MgYIr4 (F-43m)

MgYIr4 was modelled from CaYIr4 (F-43m) by replacing Ca by Mg.

We optimised the atoms and lattice with plane-wave r2SCAN in our DFT code, keeping the symmetry. For comparison we relaxed it with the hybrid HSE06 (our DFT code).

Computing times, on virtual CPUs of a shared AMD EPYC server
Method | k-points | One run
r2SCAN (our DFT code) | 8×8×8 | 30 s on 1 CPU
r2SCAN+SOC (VASP) | 8×8×8 | not given
mBEEF (VASP) | 8×8×8 | not given
HSE06 (our DFT code) | 7×7×7 | 54 s on 4 CPUs
N12-SX (VASP) | 6×6×6 | not given
One run is the wall time to compute the 6-atom cell from scratch, at fixed geometry with those k-points, plus any analysis of its bands, orbitals and charges, which differs between methods. N12-SX (VASP) takes its exact exchange from every second k-point along each axis.

The plasma energy is the unscreened one, from the bands' slopes on the Fermi surface, which was sampled on a fine grid of its own, and not on the k-mesh. It is not the plasmon's energy, which is shifted by transitions between bands. Among metals that have been measured, Drude fits to optical data mostly come within 10% of such values for simple and noble metals. They are up to about 40% lower for transition metals and their compounds, and lower still for strongly correlated ones. Spin-orbit coupling can matter with Ir: in tests on metals with 5d elements, it lowered the plasma energy by 5% typically and 17% at most. The product ρλ of resistivity and mean free path follows from the Fermi surface alone, which was sampled on a fine grid of its own, and not on the k-mesh. It assumes one mean free path λ for all electrons, and gives neither ρ nor λ by itself. The smaller it is, the less resistivity a thin film's or wire's surfaces add. As a guide to real films it is rough: among metals that have been measured, fits to resistivity against thickness match it for some, and are larger for most, at times tenfold. Spin-orbit coupling can matter with Ir: in tests on W and Pt, it raised ρλ by 10 to 25%. HSE06 tends to make a metal's bands too wide and its moments too large, so a GGA is often nearer to measurement.

The crystal is cubic, F-43m (No. 216), with a = 7.435 Å. Its sites are Mg 4a (0, 0, 0); Y 4c (1/4, 1/4, 1/4); Ir 16e (0.125, 0.125, 0.625).

Formation energy (eV/atom): r2SCAN gives −0.588, HSE06 gives −0.584
Volume per atom (Å³): r2SCAN gives 17.13, HSE06 gives 16.96
Drude plasma energy (mean over directions), in eV: r2SCAN gives 3.51
Resistivity times mean free path, ρλ (mean over directions), in 10⁻¹⁶ Ω m²: r2SCAN gives 13.4

It has no band gap in r2SCAN, and the states at the Fermi level are mainly Ir d. It has none in HSE06 or N12-SX either.

At 0 K, PBEsol in our DFT code finds no imaginary vibration in a supercell of 48 atoms, though HSE06 finds it unstable, with imaginary vibration at the zone centre (down to 51i cm⁻¹).